Relaxed structures: KNbO3

Superlattices of KNbO3 and KTaO3 were built with (0001) interfaces. Each has n planes of Nb and then n of Ta, and n was varied. Each stands free: its atoms and lattice relaxed, so the two kinds of layer share one in-plane lattice. The two pure crystals are given unstrained, in the same structure.

KNbO3 (R3m), relaxed in MS0 (VASP):
{"group": "R3m", "cell": {"a": 5.703, "c": 7.031}, "sites": [["K", "3a", 0, 0, 0.9333], ["Nb", "3a", 0, 0, 0.4483], ["O", "9b", 0.1688, 0.3375, 0.2466]]}

KNbO3 (R3m), relaxed in SCAN (GPAW):
{"group": "R3m", "cell": {"a": 5.664, "c": 6.975}, "sites": [["K", "3a", 0, 0, 0.9335], ["Nb", "3a", 0, 0, 0.4462], ["O", "9b", 0.1685, 0.3369, 0.2472]]}

K2TaNbO6 (R3m), 1 + 1 superlattice, relaxed in HSE06 (VASP):
{"group": "R3m", "cell": {"a": 5.648, "c": 13.864}, "sites": [["K", "3a", 0, 0, 0.0354], ["K", "3a", 0, 0, 0.5354], ["Nb", "3a", 0, 0, 0.2809], ["O", "9b", 0.1673, 0.3346, 0.3742], ["O", "9b", 0.1678, 0.3356, 0.8744], ["Ta", "3a", 0, 0, 0.7812]]}

K2TaNbO6 (R3m), 1 + 1 superlattice, relaxed in PBEsol (VASP):
{"group": "R3m", "cell": {"a": 5.646, "c": 13.841}, "sites": [["K", "3a", 0, 0, 0.036], ["K", "3a", 0, 0, 0.5359], ["Nb", "3a", 0, 0, 0.2828], ["O", "9b", 0.0002, 0.5001, 0.0401], ["O", "9b", 0.1669, 0.3337, 0.8735], ["Ta", "3a", 0, 0, 0.7831]]}

K2TaNbO6 (R3m), 1 + 1 superlattice, relaxed in r2SCAN (VASP):
{"group": "R3m", "cell": {"a": 5.664, "c": 13.898}, "sites": [["K", "3a", 0, 0, 0.0355], ["K", "3a", 0, 0, 0.5355], ["Nb", "3a", 0, 0, 0.2812], ["O", "9b", 0.1671, 0.3342, 0.3741], ["O", "9b", 0.1672, 0.3344, 0.8742], ["Ta", "3a", 0, 0, 0.7815]]}

K2TaNbO6 (R3m), 1 + 1 superlattice, relaxed in MS0 (VASP):
{"group": "R3m", "cell": {"a": 5.682, "c": 13.979}, "sites": [["K", "3a", 0, 0, 0.4657], ["K", "3a", 0, 0, 0.9657], ["Nb", "3a", 0, 0, 0.722], ["O", "9b", 0.0027, 0.5013, 0.4578], ["O", "9b", 0.0027, 0.5014, 0.9578], ["Ta", "3a", 0, 0, 0.2213]]}

K2TaNbO6 (R3m), 1 + 1 superlattice, relaxed in SCAN (GPAW):
{"group": "R3m", "cell": {"a": 5.647, "c": 13.87}, "sites": [["K", "3a", 0, 0, 0.4652], ["K", "3a", 0, 0, 0.9651], ["Nb", "3a", 0, 0, 0.7203], ["O", "9b", 0.0015, 0.5008, 0.9585], ["O", "9b", 0.0019, 0.501, 0.4584], ["Ta", "3a", 0, 0, 0.22]]}

K2TaNbO6 (R3m), 2 + 2 superlattice, relaxed in HSE06 (VASP):
{"group": "R3m", "cell": {"a": 5.65, "c": 27.766}, "sites": [["K", "3a", 0, 0, 0.0173], ["K", "3a", 0, 0, 0.2681], ["K", "3a", 0, 0, 0.5179], ["K", "3a", 0, 0, 0.7671], ["Nb", "3a", 0, 0, 0.64], ["Nb", "3a", 0, 0, 0.8901], ["O", "9b", 0.0011, 0.5006, 0.7707], ["O", "9b", 0.0015, 0.5008, 0.0205], ["O", "9b", 0.0022, 0.5011, 0.5207], ["O", "9b", 0.0026, 0.5013, 0.2705], ["Ta", "3a", 0, 0, 0.1404], ["Ta", "3a", 0, 0, 0.3904]]}

K2TaNbO6 (R3m), 2 + 2 superlattice, relaxed in PBEsol (VASP):
{"group": "R3m", "cell": {"a": 5.646, "c": 27.683}, "sites": [["K", "3a", 0, 0, 0.0176], ["K", "3a", 0, 0, 0.2683], ["K", "3a", 0, 0, 0.5183], ["K", "3a", 0, 0, 0.7676], ["Nb", "3a", 0, 0, 0.6414], ["Nb", "3a", 0, 0, 0.8913], ["O", "9b", 0, 0.5, 0.02], ["O", "9b", 0.0002, 0.5001, 0.5201], ["O", "9b", 0.0005, 0.5003, 0.27], ["O", "9b", 0.1668, 0.3337, 0.1035], ["Ta", "3a", 0, 0, 0.1416], ["Ta", "3a", 0, 0, 0.3916]]}

K2TaNbO6 (R3m), 2 + 2 superlattice, relaxed in r2SCAN (VASP):
{"group": "R3m", "cell": {"a": 5.664, "c": 27.793}, "sites": [["K", "3a", 0, 0, 0.2327], ["K", "3a", 0, 0, 0.4819], ["K", "3a", 0, 0, 0.7318], ["K", "3a", 0, 0, 0.9826], ["Nb", "3a", 0, 0, 0.1095], ["Nb", "3a", 0, 0, 0.3594], ["O", "9b", 0.1669, 0.3338, 0.5628], ["O", "9b", 0.1671, 0.3341, 0.8129], ["O", "9b", 0.1672, 0.3345, 0.3129], ["O", "9b", 0.1674, 0.3348, 0.063], ["Ta", "3a", 0, 0, 0.6091], ["Ta", "3a", 0, 0, 0.8592]]}

KTaO3 (Pm-3m), relaxed in MS0 (VASP):
{"group": "Pm-3m", "cell": {"a": 3.996}, "sites": [["K", "1a", 0, 0, 0], ["O", "3c", 0, 0.5, 0.5], ["Ta", "1b", 0.5, 0.5, 0.5]]}
